LaCo4P12 (Im-3)

The starting structure is that of LaFe4As12 (Im-3), with Fe replaced by Co, and As replaced by P.

VASP relaxed the atoms and the lattice in PBE, with PBE PAW potentials (P, Co, La), a 520 eV cutoff, Gaussian smearing of 0.1 eV and 5×5×5 k-points along the computed cell's own vectors. The spins are collinear and spin–orbit coupling is left out, so no moment has an orbital part. An atom's moment is the part within a sphere round it, so the atoms' moments needn't add up to the cell's.

Computing times, on virtual CPUs of a shared server
Method | k-points | Work | Runs | Total CPU time
PBE (VASP) | 5×5×5 | 1 cell of 17 atoms, relaxed | 4 | 57 min
A total includes any relaxation, mostly from another method's geometry, and further runs for band edges, spin states, other properties or references, whose cells and meshes can differ.

The PBE formation energy is against the pure elements, each relaxed by the same method, and has no fitted corrections. In a test on known compounds, such values lay typically 0.05 eV per atom from measured enthalpies, and over 0.18 in one case of ten. It doesn't show whether the crystal is stable against other compounds.

Net spin moment of the 17-atom cell: PBE gives 0.00 μB
Formation energy: PBE gives −0.588 eV/atom
Volume: PBE gives 14.08 Å³ per atom

In PBE the state given has no atom with a moment of 0.1 μB or more, and no gap or one of under 0.1 eV. Its spins started with sizes of 2.5 μB on Co. The crystal was first relaxed from a start with parallel spins, and two other patterns of signs were then tried at that geometry. Both ended with much the same moments as the first. An order that wasn't tried may lie lower. The relaxation kept the symmetry of the atoms and their starting spins. Any distortions of under 0.02 Å were then averaged out.

The crystal is cubic (Im-3). Its 17-atom cell in POSCAR format:
LaCo4P12
1.0
-3.9113 3.9113 3.9113
3.9113 -3.9113 3.9113
3.9113 3.9113 -3.9113
P Co La
12 4 1
Direct
0.1508 0.7948 0.644
0.8492 0.2052 0.356
0.644 0.1508 0.7948
0.4933 0.644 0.8492
0.644 0.8492 0.4933
0.5067 0.356 0.1508
0.356 0.8492 0.2052
0.2052 0.356 0.8492
0.7948 0.644 0.1508
0.356 0.1508 0.5067
0.8492 0.4933 0.644
0.1508 0.5067 0.356
0 0 0.5
0.5 0 0
0 0.5 0
0.5 0.5 0.5
0 0 0

Spin moments in μB, in the same order of atoms:
PBE: 0.00 0.00 0.00 0.00 0.00 0.00 0.00 0.00 0.00 0.00 0.00 0.00 0.00 0.00 0.00 0.00 0.00